Crystal record: VTi2Si6 (Fmmm)

This crystal was derived from VW2Si6 (Fmmm; itself made from WSi2 by substitution) by replacing W by Ti.

Method
PBE: plane-wave DFT (GPAW), gave the structure
SevenNet-l3i5: machine-learned potential, relaxed for itself

Computing times, on virtual CPUs of a shared server
Method | k-points | One run
PBE (GPAW) | 9×9×9 | 3.4 min on 8 CPUs
SevenNet-l3i5 | n/a | under 1 s on 1 CPU
One run is the wall time to compute the 9-atom cell from scratch, at fixed geometry with those k-points, plus any analysis of its bands, orbitals and charges, which differs between methods.

The density of states is a broadened average over interpolated bands, and can be 20% or more from the value at the Fermi level itself.

Properties
Property | Method and value
Formation energy (eV/atom) | PBE gives −0.366, SevenNet-l3i5 gives −0.419
Volume per atom (Å³) | PBE gives 13.89, SevenNet-l3i5 gives 13.69
Bulk modulus (GPa) | SevenNet-l3i5 gives 139
Density of states at E_F (states/eV per atom) | PBE gives 0.66

It has no band gap in PBE, and the states at the Fermi level are mainly Ti d and V d.

Stability
At 0 K, SevenNet-l3i5 finds no imaginary vibration in a supercell of 72 atoms.

Structure
The crystal is orthorhombic (Fmmm). Its primitive cell in extended XYZ format, in Å:
9
Lattice="2.2625 4.0631 0 -2.2625 4.0631 0 2.2625 0 6.7988" pbc="T T T"
Si 0 2.707 0
Si 0 5.419 0
Si 0 6.762 2.215
Si 0 1.365 2.215
Si 2.262 6.762 4.584
Si 2.262 1.365 4.584
V 0 0 0
Ti 0 4.063 2.287
Ti 2.262 4.063 4.512